Relaxed structures: Hf2CN

A uniaxial stress strained Hf2CN along [100]. Positive strain is tensile. Indices refer to the conventional cell of the ordered crystal (C2/m). On the cubic axes of the simpler crystal in which C and N aren't told apart, [100] is of the type <211>. The atoms and the rest of the lattice relaxed, so that the only stress is the imposed one.

Hf2CN (R-3m), -0.5% uniaxial strain along [100], relaxed in PBE (VASP):
{"group": "C2/m", "cell": {"a": 5.598, "b": 3.251, "c": 5.634, "beta": 109.39}, "sites": [["C", "2a", 0, 0, 0], ["Hf", "4i", 0.2486, 0.5, 0.2459], ["N", "2d", 0, 0.5, 0.5]]}

Hf2CN (R-3m), +0.5% uniaxial strain along [100], relaxed in PBE (VASP):
{"group": "C2/m", "cell": {"a": 5.654, "b": 3.245, "c": 5.627, "beta": 109.58}, "sites": [["C", "2a", 0, 0, 0], ["Hf", "4i", 0.2491, 0.5, 0.246], ["N", "2d", 0, 0.5, 0.5]]}

Hf2CN (R-3m), +1% uniaxial strain along [100], relaxed in PBE (VASP):
{"group": "C2/m", "cell": {"a": 5.682, "b": 3.242, "c": 5.624, "beta": 109.68}, "sites": [["C", "2a", 0, 0, 0], ["Hf", "4i", 0.2494, 0.5, 0.2461], ["N", "2d", 0, 0.5, 0.5]]}

Hf2CN (R-3m), +1% uniaxial strain along [100], other dimensions held, relaxed in PBE (VASP):
{"group": "C2/m", "cell": {"a": 5.682, "b": 3.248, "c": 5.636, "beta": 109.66}, "sites": [["C", "2a", 0, 0, 0], ["Hf", "4i", 0.2493, 0.5, 0.246], ["N", "2d", 0, 0.5, 0.5]]}
